Relaxed structures: Ba15YAu4Ga4

A second Y atom was put on Ba sites at different distances from the first, in Y-doped Ba4AuGa. All runs used one cell of 24 atoms, in which the atoms and the lattice relaxed.

Ba15YAu4Ga4 (I4mm), relaxed in r2SCAN:
{"group": "I4mm", "cell": {"a": 8.087, "c": 30.756}, "sites": [["Au", "2a", 0, 0, 0.0018], ["Au", "2a", 0, 0, 0.5023], ["Au", "4b", 0, 0.5, 0.004], ["Ba", "2a", 0, 0, 0.3188], ["Ba", "2a", 0, 0, 0.6917], ["Ba", "2a", 0, 0, 0.8091], ["Ba", "4b", 0, 0.5, 0.1809], ["Ba", "4b", 0, 0.5, 0.3077], ["Ba", "8c", 0.2481, 0.2481, 0.0639], ["Ba", "8c", 0.2494, 0.2494, 0.9421], ["Ga", "8c", 0.2282, 0.2282, 0.2428], ["Y", "2a", 0, 0, 0.1956]]}

Ba15YAu4Ga4 (I4mm), relaxed in PBEsol:
{"group": "I4mm", "cell": {"a": 7.96, "c": 29.349}, "sites": [["Au", "2a", 0, 0, 0.0016], ["Au", "2a", 0, 0, 0.5028], ["Au", "4b", 0, 0.5, 0.004], ["Ba", "2a", 0, 0, 0.3186], ["Ba", "2a", 0, 0, 0.6896], ["Ba", "2a", 0, 0, 0.8096], ["Ba", "4b", 0, 0.5, 0.1807], ["Ba", "4b", 0, 0.5, 0.3089], ["Ba", "8c", 0.2476, 0.2476, 0.0653], ["Ba", "8c", 0.2497, 0.2497, 0.9407], ["Ga", "8c", 0.2325, 0.2325, 0.2429], ["Y", "2a", 0, 0, 0.195]]}

Ba7YAu2Ga2 (I4/mmm), close pair, relaxed in r2SCAN:
{"group": "I4/mmm", "cell": {"a": 8.015, "c": 30.349}, "sites": [["Au", "4d", 0, 0.5, 0.25], ["Au", "4e", 0, 0, 0.2517], ["Ba", "4e", 0, 0, 0.4418], ["Ba", "8g", 0, 0.5, 0.0658], ["Ba", "16m", 0.2474, 0.2474, 0.1878], ["Ga", "8h", 0.2193, 0.2193, 0], ["Y", "4e", 0, 0, 0.0571]]}

Ba7YAu2Ga2 (I4/mmm), close pair, relaxed in PBEsol:
{"group": "I4/mmm", "cell": {"a": 7.898, "c": 28.951}, "sites": [["Au", "4d", 0, 0.5, 0.25], ["Au", "4e", 0, 0, 0.2524], ["Ba", "4e", 0, 0, 0.4408], ["Ba", "8g", 0, 0.5, 0.0663], ["Ba", "16m", 0.2467, 0.2467, 0.1864], ["Ga", "8h", 0.225, 0.225, 0], ["Y", "4e", 0, 0, 0.0576]]}

Ba7YAu2Ga2 (Cm), middle pair, relaxed in r2SCAN:
{"group": "Cm", "cell": {"a": 11.345, "b": 11.295, "c": 16.199, "beta": 109.94}, "sites": [["Au", "2a", 0.0127, 0, 0.9867], ["Au", "2a", 0.475, 0, 0.9842], ["Au", "4b", 0.2411, 0.2331, 0.9815], ["Ba", "2a", 0.1823, 0.5, 0.3637], ["Ba", "2a", 0.1898, 0, 0.3854], ["Ba", "2a", 0.1898, 0.5, 0.8733], ["Ba", "2a", 0.3079, 0, 0.6229], ["Ba", "2a", 0.308, 0.5, 0.1128], ["Ba", "2a", 0.3102, 0, 0.1243], ["Ba", "4b", 0.0532, 0.2506, 0.1074], ["Ba", "4b", 0.0716, 0.2426, 0.6454], ["Ba", "4b", 0.4327, 0.2533, 0.8626], ["Ba", "4b", 0.4426, 0.2484, 0.3868], ["Ga", "2a", 0.0356, 0.5, 0.5227], ["Ga", "2a", 0.4825, 0.5, 0.5119], ["Ga", "4b", 0.2588, 0.2723, 0.5203], ["Y", "2a", 0.1959, 0, 0.8871], ["Y", "2a", 0.3105, 0.5, 0.6169]]}

Ba7YAu2Ga2 (Cm), middle pair, relaxed in PBEsol:
{"group": "Cm", "cell": {"a": 11.167, "b": 11.13, "c": 15.551, "beta": 110.67}, "sites": [["Au", "2a", 0.0115, 0, 0.9869], ["Au", "2a", 0.4739, 0, 0.983], ["Au", "4b", 0.2404, 0.233, 0.9813], ["Ba", "2a", 0.1825, 0.5, 0.3637], ["Ba", "2a", 0.1871, 0.5, 0.8685], ["Ba", "2a", 0.1903, 0, 0.3843], ["Ba", "2a", 0.3075, 0.5, 0.1135], ["Ba", "2a", 0.3095, 0, 0.6273], ["Ba", "2a", 0.312, 0, 0.1271], ["Ba", "4b", 0.0548, 0.2505, 0.111], ["Ba", "4b", 0.0726, 0.2417, 0.6461], ["Ba", "4b", 0.4304, 0.2536, 0.8601], ["Ba", "4b", 0.4415, 0.2486, 0.3842], ["Ga", "2a", 0.0347, 0.5, 0.5248], ["Ga", "2a", 0.4863, 0.5, 0.511], ["Ga", "4b", 0.2594, 0.2696, 0.5206], ["Y", "2a", 0.1916, 0, 0.8829], ["Y", "2a", 0.3151, 0.5, 0.6207]]}

Ba7YAu2Ga2 (Imma), far pair, relaxed in r2SCAN:
{"group": "Imma", "cell": {"a": 7.894, "b": 8.072, "c": 30.651}, "sites": [["Au", "4e", 0, 0.25, 0.2518], ["Au", "4e", 0, 0.25, 0.7513], ["Ba", "4e", 0, 0.25, 0.0543], ["Ba", "4e", 0, 0.25, 0.4241], ["Ba", "4e", 0, 0.25, 0.9363], ["Ba", "16j", 0.2498, 0.0026, 0.8117], ["Ga", "8f", 0.2038, 0, 0.5], ["Y", "4e", 0, 0.25, 0.5501]]}

Ba7YAu2Ga2 (Imma), far pair, relaxed in PBEsol:
{"group": "Imma", "cell": {"a": 7.846, "b": 7.924, "c": 29.004}, "sites": [["Au", "4e", 0, 0.25, 0.2513], ["Au", "4e", 0, 0.25, 0.7517], ["Ba", "4e", 0, 0.25, 0.0573], ["Ba", "4e", 0, 0.25, 0.4257], ["Ba", "4e", 0, 0.25, 0.9358], ["Ba", "16j", 0.2486, 0.003, 0.6864], ["Ga", "8f", 0.2183, 0, 0.5], ["Y", "4e", 0, 0.25, 0.5502]]}
